Relaxed structures: HfS2

In HfS2, a fraction x of the S atoms was replaced by Se. Every composition used one cell of 12 atoms with 8 of these sites, and the atoms and the lattice relaxed.

HfS2 (C2/m), relaxed in r2SCAN+D3(BJ) (our DFT code):
{"group": "C2/m", "cell": {"a": 6.287, "b": 3.634, "c": 12.059, "beta": 100.01}, "sites": [["Hf", "4i", 0.0824, 0, 0.2475], ["S", "4i", 0.1245, 0.5, 0.8733], ["S", "4i", 0.2107, 0, 0.6317]]}

HfS2 (C2/m), relaxed in rVV10 (our DFT code):
{"group": "C2/m", "cell": {"a": 6.354, "b": 3.673, "c": 12.008, "beta": 100.17}, "sites": [["Hf", "4i", 0.0825, 0, 0.2475], ["S", "4i", 0.1252, 0.5, 0.8755], ["S", "4i", 0.2099, 0, 0.6296]]}

HfS2 (C2/m), relaxed in optB88-vdW (VASP):
{"group": "C2/m", "cell": {"a": 6.298, "b": 3.641, "c": 12.046, "beta": 100.04}, "sites": [["Hf", "4i", 0.0823, 0, 0.2473], ["S", "4i", 0.1251, 0.5, 0.8749], ["S", "4i", 0.2104, 0, 0.6306]]}

HfS2 (C2/m), relaxed in HSE06+D3(BJ) (our DFT code):
{"group": "C2/m", "cell": {"a": 6.236, "b": 3.6, "c": 11.668, "beta": 100.27}, "sites": [["Hf", "4i", 0.0825, 0, 0.2475], ["S", "4i", 0.1261, 0.5, 0.8781], ["S", "4i", 0.209, 0, 0.627]]}

Hf2SeS3 (Pm), relaxed in r2SCAN+D3(BJ) (our DFT code):
{"group": "Pm", "cell": {"a": 6.335, "b": 3.665, "c": 12.269, "beta": 99.89}, "sites": [["Hf", "1a", 0.0799, 0, 0.2497], ["Hf", "1a", 0.9171, 0, 0.7545], ["Hf", "1b", 0.4221, 0.5, 0.7564], ["Hf", "1b", 0.5848, 0.5, 0.2514], ["S", "1a", 0.6248, 0, 0.8729], ["S", "1a", 0.7871, 0, 0.368], ["S", "1b", 0.125, 0.5, 0.8713], ["S", "1b", 0.2884, 0.5, 0.3664], ["S", "1b", 0.7134, 0.5, 0.6371], ["S", "1b", 0.8764, 0.5, 0.1322], ["Se", "1a", 0.2092, 0, 0.6224], ["Se", "1a", 0.3718, 0, 0.1176]]}

Hf2SeS3 (Pm), relaxed in rVV10 (our DFT code):
{"group": "Pm", "cell": {"a": 6.403, "b": 3.705, "c": 12.235, "beta": 100.06}, "sites": [["Hf", "1a", 0.0798, 0, 0.2493], ["Hf", "1a", 0.9172, 0, 0.7545], ["Hf", "1b", 0.4225, 0.5, 0.7571], ["Hf", "1b", 0.5849, 0.5, 0.2524], ["S", "1a", 0.6258, 0, 0.8751], ["S", "1a", 0.788, 0, 0.3701], ["S", "1b", 0.1258, 0.5, 0.8733], ["S", "1b", 0.2888, 0.5, 0.3682], ["S", "1b", 0.7127, 0.5, 0.6354], ["S", "1b", 0.8752, 0.5, 0.1303], ["Se", "1a", 0.2083, 0, 0.6196], ["Se", "1a", 0.3709, 0, 0.1148]]}

Hf2SeS3 (Pm), relaxed in HSE06+D3(BJ) (our DFT code):
{"group": "Pm", "cell": {"a": 6.279, "b": 3.626, "c": 11.864, "beta": 100.15}, "sites": [["Hf", "1a", 0.0797, 0, 0.2493], ["Hf", "1a", 0.9171, 0, 0.7543], ["Hf", "1b", 0.4224, 0.5, 0.7569], ["Hf", "1b", 0.5848, 0.5, 0.2517], ["S", "1a", 0.6274, 0, 0.8782], ["S", "1a", 0.7891, 0, 0.373], ["S", "1b", 0.1262, 0.5, 0.8762], ["S", "1b", 0.2897, 0.5, 0.3711], ["S", "1b", 0.7112, 0.5, 0.6321], ["S", "1b", 0.8742, 0.5, 0.127], ["Se", "1a", 0.208, 0, 0.6176], ["Se", "1a", 0.3702, 0, 0.1126]]}

Hf4Se5S3 (Pm), relaxed in r2SCAN+D3(BJ) (our DFT code):
{"group": "Pm", "cell": {"a": 6.411, "b": 3.711, "c": 12.562, "beta": 100.34}, "sites": [["Hf", "1a", 0.0737, 0, 0.2429], ["Hf", "1a", 0.9227, 0, 0.7533], ["Hf", "1b", 0.4229, 0.5, 0.7542], ["Hf", "1b", 0.5787, 0.5, 0.2435], ["S", "1b", 0.1291, 0.5, 0.866], ["S", "1b", 0.7154, 0.5, 0.6411], ["S", "1b", 0.8708, 0.5, 0.1314], ["Se", "1a", 0.2125, 0, 0.6255], ["Se", "1a", 0.3643, 0, 0.1162], ["Se", "1a", 0.6345, 0, 0.8824], ["Se", "1a", 0.7866, 0, 0.3724], ["Se", "1b", 0.2889, 0.5, 0.3711]]}

Hf4Se5S3 (Pm), relaxed in rVV10 (our DFT code):
{"group": "Pm", "cell": {"a": 6.48, "b": 3.752, "c": 12.547, "beta": 100.55}, "sites": [["Hf", "1a", 0.0731, 0, 0.2423], ["Hf", "1a", 0.923, 0, 0.7531], ["Hf", "1b", 0.4233, 0.5, 0.7544], ["Hf", "1b", 0.5784, 0.5, 0.2435], ["S", "1b", 0.1302, 0.5, 0.8676], ["S", "1b", 0.7147, 0.5, 0.6395], ["S", "1b", 0.8695, 0.5, 0.1296], ["Se", "1a", 0.2118, 0, 0.6227], ["Se", "1a", 0.3626, 0, 0.1133], ["Se", "1a", 0.6363, 0, 0.8853], ["Se", "1a", 0.7874, 0, 0.3751], ["Se", "1b", 0.2897, 0.5, 0.3736]]}

Hf4Se5S3 (Pm), relaxed in optB88-vdW (VASP):
{"group": "Pm", "cell": {"a": 6.425, "b": 3.721, "c": 12.59, "beta": 100.35}, "sites": [["Hf", "1a", 0.0732, 0, 0.2424], ["Hf", "1a", 0.923, 0, 0.7533], ["Hf", "1b", 0.4233, 0.5, 0.7545], ["Hf", "1b", 0.5784, 0.5, 0.2434], ["S", "1b", 0.1297, 0.5, 0.867], ["S", "1b", 0.7154, 0.5, 0.6404], ["S", "1b", 0.8701, 0.5, 0.1303], ["Se", "1a", 0.2125, 0, 0.6242], ["Se", "1a", 0.3633, 0, 0.1145], ["Se", "1a", 0.6355, 0, 0.884], ["Se", "1a", 0.7867, 0, 0.3737], ["Se", "1b", 0.289, 0.5, 0.3723]]}

Hf4Se5S3 (Pm), relaxed in HSE06+D3(BJ) (our DFT code):
{"group": "Pm", "cell": {"a": 6.345, "b": 3.666, "c": 12.136, "beta": 100.48}, "sites": [["Hf", "1a", 0.0735, 0, 0.2428], ["Hf", "1a", 0.9227, 0, 0.753], ["Hf", "1b", 0.4231, 0.5, 0.7544], ["Hf", "1b", 0.5785, 0.5, 0.2436], ["S", "1b", 0.1301, 0.5, 0.8711], ["S", "1b", 0.7138, 0.5, 0.6358], ["S", "1b", 0.8692, 0.5, 0.1261], ["Se", "1a", 0.2115, 0, 0.6202], ["Se", "1a", 0.3628, 0, 0.1109], ["Se", "1a", 0.6366, 0, 0.8878], ["Se", "1a", 0.7881, 0, 0.378], ["Se", "1b", 0.2902, 0.5, 0.3764]]}

Hf4Se7S (Pm), relaxed in rVV10 (our DFT code):
{"group": "Pm", "cell": {"a": 6.539, "b": 3.786, "c": 12.669, "beta": 99.95}, "sites": [["Hf", "1a", 0.0814, 0, 0.2458], ["Hf", "1a", 0.9164, 0, 0.7562], ["Hf", "1b", 0.4224, 0.5, 0.7578], ["Hf", "1b", 0.5818, 0.5, 0.2469], ["S", "1a", 0.6232, 0, 0.8681], ["Se", "1a", 0.2094, 0, 0.6289], ["Se", "1a", 0.3735, 0, 0.1191], ["Se", "1a", 0.7916, 0, 0.3742], ["Se", "1b", 0.1283, 0.5, 0.8835], ["Se", "1b", 0.2902, 0.5, 0.3738], ["Se", "1b", 0.7104, 0.5, 0.6274], ["Se", "1b", 0.8714, 0.5, 0.1184]]}

Hf4Se7S (Pm), relaxed in HSE06+D3(BJ) (our DFT code):
{"group": "Pm", "cell": {"a": 6.395, "b": 3.693, "c": 12.246, "beta": 100.05}, "sites": [["Hf", "1a", 0.0814, 0, 0.2456], ["Hf", "1a", 0.9165, 0, 0.756], ["Hf", "1b", 0.4222, 0.5, 0.7575], ["Hf", "1b", 0.5819, 0.5, 0.2469], ["S", "1a", 0.6247, 0, 0.8721], ["Se", "1a", 0.2086, 0, 0.626], ["Se", "1a", 0.3727, 0, 0.1161], ["Se", "1a", 0.7929, 0, 0.3772], ["Se", "1b", 0.1289, 0.5, 0.8862], ["Se", "1b", 0.2912, 0.5, 0.3768], ["Se", "1b", 0.7088, 0.5, 0.6244], ["Se", "1b", 0.8702, 0.5, 0.1153]]}

HfSe2 (C2/m), relaxed in r2SCAN+D3(BJ) (our DFT code):
{"group": "C2/m", "cell": {"a": 6.495, "b": 3.758, "c": 12.74, "beta": 99.79}, "sites": [["Hf", "4i", 0.0821, 0, 0.2471], ["Se", "4i", 0.1258, 0.5, 0.8767], ["Se", "4i", 0.21, 0, 0.6289]]}

HfSe2 (C2/m), relaxed in rVV10 (our DFT code):
{"group": "C2/m", "cell": {"a": 6.569, "b": 3.803, "c": 12.728, "beta": 99.93}, "sites": [["Hf", "4i", 0.0823, 0, 0.2471], ["Se", "4i", 0.1265, 0.5, 0.8794], ["Se", "4i", 0.209, 0, 0.6264]]}

HfSe2 (C2/m), relaxed in optB88-vdW (VASP):
{"group": "C2/m", "cell": {"a": 6.512, "b": 3.77, "c": 12.783, "beta": 99.81}, "sites": [["Hf", "4i", 0.0823, 0, 0.2469], ["Se", "4i", 0.1261, 0.5, 0.8782], ["Se", "4i", 0.2094, 0, 0.6279]]}

HfSe2 (C2/m), relaxed in HSE06+D3(BJ) (our DFT code):
{"group": "C2/m", "cell": {"a": 6.42, "b": 3.706, "c": 12.299, "beta": 100.0}, "sites": [["Hf", "4i", 0.0819, 0, 0.2469], ["Se", "4i", 0.1278, 0.5, 0.8826], ["Se", "4i", 0.2083, 0, 0.6234]]}
